Cubic PdAu2In from first principles

This crystal was built from PdAu2In (P4/mmm) by relaxing it anew from a structure of space group F-43m.

Method
r2SCAN: meta-GGA DFT (our DFT code), gave the structure
HSE06: hybrid DFT (our DFT code), relaxed for itself
PBEsol: plane-wave DFT (our DFT code), relaxed for itself

Computing times, on virtual CPUs of a shared AMD EPYC server
Method | k-points | One run
r2SCAN (our DFT code) | 10×10×10 | 36 s on 1 CPU
r2SCAN (GPAW) | 10×10×10 | not given
PBEsol (our DFT code) | 10×10×10 | 19 s on 1 CPU
LAK (VASP) | 10×10×10 | not given
r2SCAN-L (VASP) | 10×10×10 | not given
HSE06 (our DFT code) | 8×8×8 | 48 s on 4 CPUs
PBEsol+DMFT (w2dynamics) | 14×14×14 | not given
One run is the wall time to compute the 4-atom cell from scratch, at fixed geometry with those k-points, plus any analysis of its bands, orbitals and charges, which differs between methods. DMFT's k-points and times are for primitive cells, which can have fewer atoms, and one run covers its bands and all the iterations of its loop.

A machine-learned potential finds that this structure, once disturbed, distorts and gains at least 32 meV per atom. The Fermi velocity is from interpolated bands, which at times puts it 10 to 20% too low. HSE06 tends to make a metal's bands too wide and its moments too large, so a GGA is often nearer to measurement. The density of states is a broadened average over interpolated bands, and can be 20% or more from the value at the Fermi level itself.

Properties
Property | Method and value
Formation energy (eV/atom) | r2SCAN gives −0.282, HSE06 gives −0.353, PBEsol gives −0.263
Volume per atom (Å³) | r2SCAN gives 17.52, HSE06 gives 17.54, PBEsol gives 17.11
Density of states at E_F (states/eV per atom) | r2SCAN gives 0.31, HSE06 gives 0.27, PBEsol gives 0.32
Highest phonon at Γ (cm⁻¹) | HSE06 gives 142, PBEsol gives 147
Mean Fermi velocity (10⁵ m/s) | r2SCAN gives 12.2, HSE06 gives 14.0, PBEsol gives 11.6

It has no band gap in r2SCAN. It has none in HSE06 either. LAK in the program VASP disagrees on the volume per atom, giving 19.03 Å³. Dynamical mean-field theory (PBEsol+DMFT in w2dynamics; U = 5.1 eV and J = 0.7 eV on Pd d) describes the paramagnet at 600 K. Such results depend on U and J. The paramagnet is a Fermi liquid. It has a mass enhancement of 1.0 and no large unscreened d moment.

Stability
At 0 K, PBEsol finds almost no stiffness against one strain. In r2SCAN another structure, of space group P4/mmm, lies 28 meV/atom lower.

Structure
data_PdAu2In
_symmetry_space_group_name_H-M 'F-43m'
_symmetry_Int_Tables_number 216
_cell_length_a 6.545
_cell_length_b 6.545
_cell_length_c 6.545
_cell_angle_alpha 90
_cell_angle_beta 90
_cell_angle_gamma 90
loop_
_atom_site_label
_atom_site_fract_x
_atom_site_fract_y
_atom_site_fract_z
Pd1 0 0 0.5
In1 0.25 0.25 0.75
Au1 0 0 0
Au2 0.25 0.25 0.25